Relaxed structures: Co2Al2Ge

One point defect at a time was put into Co2Al2Ge: Ge vacancy; Al-on-Ge antisite. The perfect cell has 30 atoms. Its lattice was held, and the atoms relaxed.

Co2Al2Ge (P-3m1), relaxed in PBEsol:
{"group": "P-3m1", "cell": {"a": 3.938, "c": 4.906}, "sites": [["Al", "2d", "1/3", "2/3", 0.6404], ["Co", "2d", "1/3", "2/3", 0.1405], ["Ge", "1a", 0, 0, 0]]}

A neutral Ge vacancy in Co2Al2Ge (P-3m1), 30-atom cell, spin-polarized, relaxed in PBEsol:
{"group": "P-31m", "cell": {"a": 6.821, "c": 9.812}, "sites": [["Al", "6k", 0, 0.3284, 0.1782], ["Al", "6k", 0, 0.3355, 0.6802], ["Co", "6k", 0, 0.3292, 0.9316], ["Co", "6k", 0, 0.3331, 0.429], ["Ge", "1b", 0, 0, 0.5], ["Ge", "2c", "1/3", "2/3", 0], ["Ge", "2d", "1/3", "2/3", 0.5]]}

A neutral Al-on-Ge antisite in Co2Al2Ge (P-3m1), 30-atom cell, relaxed in PBEsol:
{"group": "P-31m", "cell": {"a": 6.821, "c": 9.812}, "sites": [["Al", "1a", 0, 0, 0], ["Al", "6k", 0, 0.3273, 0.1785], ["Al", "6k", 0, 0.3362, 0.6803], ["Co", "6k", 0, 0.3329, 0.4301], ["Co", "6k", 0, 0.3375, 0.9292], ["Ge", "1b", 0, 0, 0.5], ["Ge", "2c", "1/3", "2/3", 0], ["Ge", "2d", "1/3", "2/3", 0.5]]}
